Relaxed structures: CaBe2As2

A uniaxial stress strained CaBe2As2 along [0001]. Positive strain is tensile. Indices refer to the conventional cell of the ordered crystal (P-3m1). The atoms and the rest of the lattice relaxed, so that the only stress is the imposed one.

CaBe2As2 (P-3m1), relaxed in PBEsol (GPAW):
{"group": "P-3m1", "cell": {"a": 3.856, "c": 6.743}, "sites": [["As", "2d", "1/3", "2/3", 0.2795], ["Be", "2d", "1/3", "2/3", 0.6247], ["Ca", "1a", 0, 0, 0]]}

CaBe2As2 (P-3m1), -2% uniaxial strain along [0001], relaxed in r2SCAN (VASP):
{"group": "P-3m1", "cell": {"a": 3.893, "c": 6.663}, "sites": [["As", "2d", "1/3", "2/3", 0.2793], ["Be", "2d", "1/3", "2/3", 0.6249], ["Ca", "1a", 0, 0, 0]]}

CaBe2As2 (P-3m1), -2% uniaxial strain along [0001], relaxed in PBEsol (GPAW):
{"group": "P-3m1", "cell": {"a": 3.871, "c": 6.608}, "sites": [["As", "2d", "1/3", "2/3", 0.2779], ["Be", "2d", "1/3", "2/3", 0.6267], ["Ca", "1a", 0, 0, 0]]}

CaBe2As2 (P-3m1), -1% uniaxial strain along [0001], relaxed in r2SCAN (VASP):
{"group": "P-3m1", "cell": {"a": 3.886, "c": 6.731}, "sites": [["As", "2d", "1/3", "2/3", 0.2801], ["Be", "2d", "1/3", "2/3", 0.6241], ["Ca", "1a", 0, 0, 0]]}

CaBe2As2 (P-3m1), -1% uniaxial strain along [0001], relaxed in PBEsol (GPAW):
{"group": "P-3m1", "cell": {"a": 3.863, "c": 6.676}, "sites": [["As", "2d", "1/3", "2/3", 0.2787], ["Be", "2d", "1/3", "2/3", 0.6257], ["Ca", "1a", 0, 0, 0]]}

CaBe2As2 (P-3m1), +1% uniaxial strain along [0001], relaxed in r2SCAN (VASP):
{"group": "P-3m1", "cell": {"a": 3.872, "c": 6.867}, "sites": [["As", "2d", "1/3", "2/3", 0.2816], ["Be", "2d", "1/3", "2/3", 0.6228], ["Ca", "1a", 0, 0, 0]]}

CaBe2As2 (P-3m1), +1% uniaxial strain along [0001], relaxed in PBEsol (GPAW):
{"group": "P-3m1", "cell": {"a": 3.849, "c": 6.811}, "sites": [["As", "2d", "1/3", "2/3", 0.2802], ["Be", "2d", "1/3", "2/3", 0.6239], ["Ca", "1a", 0, 0, 0]]}

CaBe2As2 (P-3m1), +2% uniaxial strain along [0001], relaxed in r2SCAN (VASP):
{"group": "P-3m1", "cell": {"a": 3.866, "c": 6.935}, "sites": [["As", "2d", "1/3", "2/3", 0.2824], ["Be", "2d", "1/3", "2/3", 0.6225], ["Ca", "1a", 0, 0, 0]]}

CaBe2As2 (P-3m1), +2% uniaxial strain along [0001], relaxed in PBEsol (GPAW):
{"group": "P-3m1", "cell": {"a": 3.843, "c": 6.878}, "sites": [["As", "2d", "1/3", "2/3", 0.281], ["Be", "2d", "1/3", "2/3", 0.6232], ["Ca", "1a", 0, 0, 0]]}

CaBe2As2 (P-3m1), +2% uniaxial strain along [0001], other dimensions held, relaxed in r2SCAN (VASP):
{"group": "P-3m1", "cell": {"a": 3.879, "c": 6.935}, "sites": [["As", "2d", "1/3", "2/3", 0.2824], ["Be", "2d", "1/3", "2/3", 0.6225], ["Ca", "1a", 0, 0, 0]]}

CaBe2As2 (P-3m1), +2% uniaxial strain along [0001], other dimensions held, relaxed in PBEsol (GPAW):
{"group": "P-3m1", "cell": {"a": 3.856, "c": 6.878}, "sites": [["As", "2d", "1/3", "2/3", 0.2811], ["Be", "2d", "1/3", "2/3", 0.6234], ["Ca", "1a", 0, 0, 0]]}
